Crystal record: BeAg2VSe4 (I-4)

BeAg2VSe4 was built from BeAg2SnSe4 (I-4) by replacing Sn by V.

r2SCAN: meta-GGA DFT (VASP), gave the structure
PBEsol: plane-wave DFT (VASP), relaxed for itself
MACE-MPA-0: machine-learned potential, relaxed for itself

Computing times, on virtual CPUs of a shared Intel Xeon server
Method | k-points | One run
r2SCAN (VASP) | 8×8×8 | 4.7 min on 16 CPUs
PBEsol (VASP) | 8×8×8 | 3.3 min on 8 CPUs
HSE06 (VASP) | 8×8×8 | 3 h on 16 CPUs
MACE-MPA-0 | n/a | under 1 s on 1 CPU
One run is the wall time to compute the 8-atom cell from scratch, at fixed geometry with those k-points, plus any analysis of its bands, orbitals and charges, which differs between methods. HSE06 (VASP) takes its exact exchange from every second k-point along each axis.

r2SCAN tends to overstate a metal's moments. The density of states is a broadened average over interpolated bands, and can be 20% or more from the value at the Fermi level itself. The spins were started parallel, and another order may lie lower.

Property | Method and value
Formation energy (eV/atom) | r2SCAN gives −0.530, PBEsol gives −0.355, MACE-MPA-0 gives −0.410
Spin moment per atom (μB) | r2SCAN gives 0.12, PBEsol gives 0.12
Volume per atom (Å³) | r2SCAN gives 22.79, PBEsol gives 21.99, MACE-MPA-0 gives 23.63
Bulk modulus (GPa) | MACE-MPA-0 gives 49
Density of states at E_F (states/eV per atom) | r2SCAN gives 0.21, PBEsol gives 0.33

It has no band gap in r2SCAN, and the states at the Fermi level are mainly V d.

At 0 K, MACE-MPA-0 finds no imaginary vibration in a supercell of 64 atoms.

The crystal is tetragonal (I-4). Its primitive cell in POSCAR format:
BeAg2VSe4
1.0
-2.913 2.913 5.371
2.913 -2.913 5.371
2.913 2.913 -5.371
Be Se Ag V
1 4 2 1
Direct
0.5 0.5 0
0.4211 0.8609 0.0416
0.1391 0.1807 0.5602
0.8193 0.3795 0.9584
0.6205 0.5789 0.4398
0 0 0
0.25 0.75 0.5
0.75 0.25 0.5